Nb3VSe10 (P1)

Nb3VSe10 was derived from Nb2O5 (C2/c) by replacing O by Se, then replacing 25% of the Nb by V in an ordered pattern.

How was it computed?
PBEsol: plane-wave DFT (our DFT code), gave the structure
PET-OMat-S: machine-learned potential, relaxed for itself

Computing times, on virtual CPUs of a shared AMD EPYC server
Method | k-points | One run
PBEsol (our DFT code) | 5×5×5 | 1.9 min on 2 CPUs
HSE06 (VASP) | 3×3×3 | not given
PET-OMat-S | n/a | under 1 s on 1 CPU
One run is the wall time to compute the 14-atom cell from scratch, at fixed geometry with those k-points, plus any analysis of its bands, orbitals and charges, which differs between methods.

The density of states is a broadened average over interpolated bands, and can be 20% or more from the value at the Fermi level itself.

What does the calculation predict?
Property | PBEsol | PET-OMat-S
Formation energy (eV/atom) | −0.503 | −0.481
Volume per atom (Å³) | 22.03 | 23.71
Bulk modulus (GPa) | n/a | 47
Density of states within 0.4 eV of E_F (states/eV per atom) | 0.53 | n/a

It has no band gap in PBEsol, and the states at the Fermi level are mainly Se p, Nb d and V d. r2SCAN in our DFT code has no result, as its relaxation didn't settle in 14 steps. The hybrid HSE06 in our DFT code has no result, as its relaxation didn't settle in 14 steps.

What is known of its stability?
At 0 K, PET-OMat-S finds no imaginary vibration in a supercell of 28 atoms. Its PBEsol energy of mixing from Nb2Se5 and V2Se5 in the C2/c structure is +7 meV/atom.

Where are the atoms?
The crystal is triclinic (P1). Its primitive cell in POSCAR format:
Nb3VSe10
1.0
7.6551 -3.2108 0.1123
7.6416 3.1783 0.1097
-1.6379 0.0007 6.2879
Se V Nb
10 1 3
Direct
0.8801 0.1269 0.7512
0.0495 0.9525 0.2426
0.7241 0.5073 0.4466
0.2933 0.4861 0.5674
0.4889 0.2836 0.062
0.5339 0.6899 0.9369
0.0811 0.3059 0.1732
0.9253 0.6848 0.8165
0.6947 0.9164 0.3125
0.2996 0.0775 0.682
0.9008 0.4058 0.8239
0.1218 0.5958 0.195
0.595 0.0956 0.682
0.4119 0.8718 0.308